Crystal record: Cd5Hg3Se4Te4 (R3m)

Cd5Hg3Se4Te4 was modelled from Cd5Zn3Se4Te4 (R3m; itself made from CdTe by substitution) by replacing Zn by Hg.

Method
Structure relaxed by PBEsol in a DFT program. Relaxed separately: the machine-learned potential MACE-MPA-0 and r2SCAN.

Computing times, on virtual CPUs of a shared AMD EPYC server
Method | k-points | One run
PBEsol | 8×8×8 | 3.5 min on 4 CPUs
r2SCAN | 8×8×8 | 2.4 min on 4 CPUs
HSEsol | 4×4×4 | 88 s on 12 CPUs
HSE06 | 4×4×4 | 81 s on 12 CPUs
MACE-MPA-0 | n/a | under 1 s on 1 CPU
One run is the wall time to compute the 16-atom cell from scratch, at fixed geometry with those k-points, plus any analysis of its bands, orbitals and charges, which differs between methods.

Structure
The crystal is trigonal (R3m). Its primitive cell in extended XYZ format, in Å:
16
Lattice="-4.4579 0 0 2.229 -3.8607 0 2.229 1.2869 29.0701" pbc="T T T"
Hg -2.229 -1.287 3.303
Hg 0 -2.574 7.183
Hg 0 -2.574 18.271
Se 0 0 2.509
Se 2.229 -1.287 17.479
Se 0 -2.574 20.939
Se 2.229 -1.287 28.183
Cd 0 -2.574 28.934
Cd 0 0 11.022
Cd 2.229 -1.287 14.855
Cd 0 0 21.703
Cd 2.229 -1.287 25.552
Te -2.229 -1.287 6.123
Te 0 -2.574 9.978
Te 0 0 13.815
Te 0 0 24.515

Properties
Formation energy (eV/atom): PBEsol gives −0.344, MACE-MPA-0 gives −0.411, r2SCAN gives −0.478
Volume per atom (Å³): PBEsol gives 31.27, MACE-MPA-0 gives 33.78, r2SCAN gives 32.16
Bulk modulus (GPa): MACE-MPA-0 gives 36

It has no band gap in PBEsol.

Stability
At 0 K, MACE-MPA-0 finds no imaginary vibration in a supercell of 64 atoms.